Relaxed structures: Si3C2Ge

In Si3C2Ge, every Si atom was replaced by Sn or Pb. Each began in the structure of Si3C2Ge, and the atoms and the lattice relaxed within its symmetry.

Si3C2Ge (P3m1), unstable to distortion according to a learned potential, relaxed in PBE (VASP):
{"group": "P3m1", "cell": {"a": 3.254, "c": 8.674}, "sites": [["C", "1b", "1/3", "2/3", 0.0223], ["C", "1c", "2/3", "1/3", 0.3095], ["Ge", "1a", 0, 0, 0.652], ["Si", "1a", 0, 0, 0.3739], ["Si", "1b", "1/3", "2/3", 0.8038], ["Si", "1c", "2/3", "1/3", 0.0884]]}
